Triclinic CdGaAlSTe3 from first principles

This crystal was modelled from CdGaAlSSe3 (P1) by replacing Se by Te.

How was it computed?
The geometry is from r2SCAN (our DFT code, 500 eV cutoff). Single-point runs followed with the hybrid HSE06 (our DFT code). Values from PBEsol (our DFT code) follow a separate relaxation.

Computing times, on virtual CPUs of a shared AMD EPYC server
Method | k-points | One run
r2SCAN (our DFT code) | 5×5×5 | 3.4 min on 1 CPU
PBEsol (our DFT code) | 5×5×5 | 99 s on 1 CPU
r2SCAN+D3(BJ) (our DFT code) | 5×5×5 | 69 s on 1 CPU
TM (VASP) | 5×5×5 | not given
HSEsol (our DFT code) | 3×3×3 | 77 s on 1 CPU
HSE06 (our DFT code) | 3×3×3 | 76 s on 1 CPU
One run is the wall time to compute the 7-atom cell from scratch, at fixed geometry with those k-points, plus any analysis of its bands, orbitals and charges, which differs between methods.

Spin-orbit coupling is left out of the properties listed below, though the crystal holds Te. The formation energy's elemental references include the S8 molecule.

Where are the atoms?
data_CdGaAlSTe3
_symmetry_space_group_name_H-M 'P1'
_symmetry_Int_Tables_number 1
_cell_length_a 6.068
_cell_length_b 6.146
_cell_length_c 7.08
_cell_angle_alpha 115.28
_cell_angle_beta 113.06
_cell_angle_gamma 91.86
loop_
_atom_site_label
_atom_site_fract_x
_atom_site_fract_y
_atom_site_fract_z
Al1 0.518 0.5137 0.9886
S1 0.6255 0.5976 0.749
Ga1 0.7437 0.2753 0.5156
Te1 0.1318 0.1336 0.7215
Te2 0.3934 0.8659 0.2753
Te3 0.8874 0.4207 0.2747
Cd1 0.991 0.9872 0.996

What does the calculation predict?
Property | r2SCAN | HSE06 | PBEsol
Band gap (eV) | 2.07 | 2.42 | 1.58
Formation energy (eV/atom) | −0.629 | n/a | −0.466
Volume per atom (Å³) | 30.46 | n/a | 29.30
Mean static permittivity | 10.1 | n/a | 11.4
Bulk modulus (GPa) | n/a | n/a | 32
Harmonic-mean electron mass (m_e) | 0.202 | n/a | n/a

In r2SCAN the gap is direct; the valence edge is mainly Te p.

What is known of its stability?
At 0 K, r2SCAN finds no imaginary vibration at the zone centre.